Relaxed structures: ScInN2

In ScInN2, one In atom in 6 (site 1 of 3) was replaced by Sn or Pb. All runs used one cell of 24 atoms, in which the atoms and the lattice relaxed.

Sn substituting for In (site 1 of 3) in ScInN2 (Pmm2), 1 in 6, relaxed in PBEsol (VASP):
24
Lattice="-3.2342 4.5854 0 -3.2342 -4.5854 0 3.2342 0 9.6536" pbc="T T T"
In -3.234 0 0.04
Sn 0 0 0.035
Sc -1.617 -2.293 1.623
Sc -1.617 2.293 1.623
N -4.884 0 1.655
N -1.584 0 1.655
N -3.234 -2.28 3.123
N -3.234 2.28 3.123
Sc -3.234 0 3.195
Sc 0 0 3.214
In -1.617 -2.293 4.791
N -4.85 0 4.777
N -1.619 0 4.777
In -1.617 2.293 4.791
In -3.234 0 6.417
In 0 0 6.425
N 0 -2.283 6.481
N 0 2.283 6.481
Sc -1.617 -2.293 8.058
N -1.643 0 8.106
N 1.643 0 8.106
Sc -1.617 2.293 8.058
N 0 -2.347 9.643
N 0 2.347 9.643

Pb substituting for In (site 1 of 3) in ScInN2 (Pmm2), 1 in 6, relaxed in PBEsol (VASP):
24
Lattice="-3.2606 4.6186 0 -3.2606 -4.6186 0 3.2606 0 9.7211" pbc="T T T"
In -3.261 0 0.047
Pb 0 0 0.021
Sc -1.63 -2.309 1.657
Sc -1.63 2.309 1.657
N -4.864 0 1.8
N -1.657 0 1.8
N -3.261 -2.315 3.144
N -3.261 2.315 3.144
Sc -3.261 0 3.258
Sc 0 0 3.253
In -1.63 -2.309 4.829
N -4.897 0 4.819
N -1.624 0 4.819
In -1.63 2.309 4.829
N 0 -2.338 6.508
In -3.261 0 6.46
In 0 0 6.451
N 0 2.338 6.508
N -1.576 0 8.041
N 1.576 0 8.041
Sc -1.63 -2.309 8.074
Sc -1.63 2.309 8.074
N 0 -2.232 9.709
N 0 2.232 9.709
